Crystal record: Ge3Si3P8 (P-6)

The starting structure is that of Si3N4 (P6_3/m), with N replaced by P and half of the Si replaced by Ge in one ordered arrangement.

We optimised the atoms and lattice with plane-wave PBEsol in Quantum ESPRESSO, keeping the symmetry. For comparison we relaxed it with the machine-learned potential PET-OMat-S.

Computing times, on virtual CPUs of a shared server
Method | k-points | One run
PBEsol (Quantum ESPRESSO) | 4×4×9 | 3.8 min on 8 CPUs
PET-OMat-S | n/a | under 1 s on 1 CPU
One run is the wall time to compute the 14-atom cell from scratch, at fixed geometry with those k-points, plus any analysis of its bands, orbitals and charges, which differs between methods.

A machine-learned potential finds that this structure, once disturbed, distorts and gains at least 23 meV per atom. The formation energy's elemental references include orthorhombic P.

data_Ge3Si3P8
_symmetry_space_group_name_H-M 'P-6'
_symmetry_Int_Tables_number 174
_cell_length_a 9.783
_cell_length_b 9.783
_cell_length_c 3.735
_cell_angle_alpha 90
_cell_angle_beta 90
_cell_angle_gamma 120
loop_
_atom_site_label
_atom_site_fract_x
_atom_site_fract_y
_atom_site_fract_z
Si1 0.1816 0.4038 0.5
P1 0.3333 0.6667 0.5
P2 0.6667 0.3333 0
P3 0.6382 0.027 0.5
P4 0.0404 0.388 0
Ge1 0.3936 0.2196 0

Si has 4 P at 2.24 to 2.28 Å; Ge has 4 P at 2.32 to 2.35 Å.

At 0 K, PET-OMat-S finds it unstable, with imaginary vibration at the zone centre (down to 134i cm⁻¹). In PBEsol it is unstable against its elements.

Method | Formation energy (eV/atom) | Volume per atom (Å³) | Bulk modulus (GPa)
PBEsol | 0.166 | 22.11 | n/a
PET-OMat-S | 0.160 | 22.97 | 59

It has no band gap in PBEsol.